Relaxed structures: ZrVSe2Te2

Biaxial strain was applied to a sheet of ZrVSe2Te2 in its plane. Positive strain is tensile. Only the atoms relaxed in the strained cells.

A sheet of ZrVSe2Te2, spin-polarized, relaxed in PBEsol (GPAW):
6
Lattice="6.2312 0 0 0 3.6312 0 0 0 16.4039" pbc="T T F"
Se 4.26 0 6.476
Se 0.898 1.816 6.583
Zr 3.113 1.816 7.951
V 0.017 0 8.062
Te 2.028 0 9.926
Te 5.262 1.816 9.859

A sheet of ZrVSe2Te2, +0.8% biaxial strain in its plane, spin-polarized, relaxed in PBEsol (GPAW):
6
Lattice="6.2811 0 0 0 3.6599 0 0 0 16.4039" pbc="T T F"
Se 4.295 0 6.493
Se 0.906 1.83 6.596
Zr 3.135 1.83 7.949
V 0.019 0 8.061
Te 5.305 1.83 9.846
Te 2.044 0 9.913

A sheet of ZrVSe2Te2, +1.6% biaxial strain in its plane, spin-polarized, relaxed in PBEsol (GPAW):
6
Lattice="6.331 0 0 0 3.6889 0 0 0 16.4039" pbc="T T F"
Se 4.329 0 6.51
Se 0.913 1.844 6.61
Zr 3.157 1.844 7.947
V 0.02 0 8.059
Te 5.348 1.844 9.832
Te 2.06 0 9.899

A sheet of ZrVSe2Te2, +2.4% biaxial strain in its plane, spin-polarized, relaxed in PBEsol (GPAW):
6
Lattice="6.3808 0 0 0 3.718 0 0 0 16.4039" pbc="T T F"
Se 4.362 0 6.526
Se 0.92 1.859 6.626
Zr 3.181 1.859 7.945
V 0.022 0 8.056
Te 5.392 1.859 9.819
Te 2.075 0 9.885
